Computed properties of ScInO3 (P3m1)

This crystal was derived from Gd2O3 (P-3m1) by replacing Gd by Sc, then making a 1 + 1 superlattice of Sc and In (0001) planes.

How was it computed?
Structure relaxed by PBEsol in the program VASP. Also run on that structure: the hybrid HSE06 (VASP) and rSCAN (GPAW). Relaxed separately: the machine-learned potential MACE-MPA-0.

Computing times, on virtual CPUs of a shared server
Method | k-points | One run
PBEsol (VASP) | 8×8×4 | not given
rSCAN (GPAW) | 8×8×4 | 2.2 min on 2 CPUs
HSE06 (VASP) | 5×5×3 | not given
MACE-MPA-0 | n/a | under 1 s on 1 CPU
One run is the wall time to compute the 5-atom cell from scratch, at fixed geometry with those k-points, plus any analysis of its bands, orbitals and charges, which differs between methods.

Where are the atoms?
Trigonal, P3m1 (No. 156), with a = 3.371 Å, c = 5.950 Å
O 1a (0, 0, 0.998), 1c (2/3, 1/3, 0.328), 1b (1/3, 2/3, 0.636)
In 1c (2/3, 1/3, 0.779)
Sc 1b (1/3, 2/3, 0.258)

Sc has 7 O at 1.99 to 2.49 Å; In has 7 O at 2.13 to 2.68 Å.

What is known of its stability?
At 0 K, MACE-MPA-0 finds almost no stiffness against one strain.

What does the calculation predict?
Property | Method and value
Band gap (eV) | PBEsol gives 2.14, HSE06 gives 3.65, rSCAN gives 2.77
Formation energy (eV/atom) | PBEsol gives −2.540, MACE-MPA-0 gives −2.588
Volume per atom (Å³) | PBEsol gives 11.71, MACE-MPA-0 gives 12.21
Harmonic-mean electron mass (m_e) | PBEsol gives 0.343

In PBEsol the gap is nearly direct; the valence edge is mainly O p.